Computed properties of FeNi2Pd2Cu3 (P4mm)

FeNi2Pd2Cu3 was derived from MnPd4Cu3 (P4/mmm) by making a 1 + 1 superlattice of Pd and Ni (001) planes, then replacing Mn by Fe.

VASP relaxed the cell in PBEsol, with PBE PAW potentials (Fe, Ni, Cu, Pd), a 500 eV cutoff, Gaussian smearing of 0.1 eV. A copy was also relaxed with the machine-learned potential PET-OMat-S.

Computing times, on virtual CPUs of a shared Intel Xeon server
Method | k-points | One run
PBEsol (VASP) | 10×10×5 | 3.8 min on 2 CPUs
r2SCAN-L (VASP) | 10×10×5 | 2.7 min on 6 CPUs
PET-OMat-S | n/a | under 1 s on 1 CPU
One run is the wall time to compute the 8-atom cell from scratch, at fixed geometry with those k-points, plus any analysis of its bands, orbitals and charges, which differs between methods.

The density of states is a broadened average over interpolated bands, and can be 20% or more from the value at the Fermi level itself. Bulk FeNi2Pd2Cu3 was computed with parallel spins. At its relaxed geometry under PBEsol, one antiparallel start ends within 15 meV per magnetic atom, so the true order is left open.

data_FeNi2Pd2Cu3
_symmetry_space_group_name_H-M 'P4mm'
_symmetry_Int_Tables_number 99
_cell_length_a 3.79
_cell_length_b 3.79
_cell_length_c 6.675
_cell_angle_alpha 90
_cell_angle_beta 90
_cell_angle_gamma 90
loop_
_atom_site_label
_atom_site_fract_x
_atom_site_fract_y
_atom_site_fract_z
Fe1 0 0 0.0239
Cu1 0 0 0.4811
Cu2 0.5 0.5 0.017
Cu3 0.5 0.5 0.4821
Ni1 0 0.5 0.2463
Pd1 0 0.5 0.7516

Formation energy (eV/atom): PBEsol gives −0.035, PET-OMat-S gives −0.041
Spin moment per atom (μB): PBEsol gives 0.51
Volume per atom (Å³): PBEsol gives 11.99, PET-OMat-S gives 12.50
Bulk modulus (GPa): PET-OMat-S gives 159
Density of states at E_F (states/eV per atom): PBEsol gives 0.48

It has no band gap in PBEsol.

At 0 K, PET-OMat-S finds no imaginary vibration in a supercell of 64 atoms.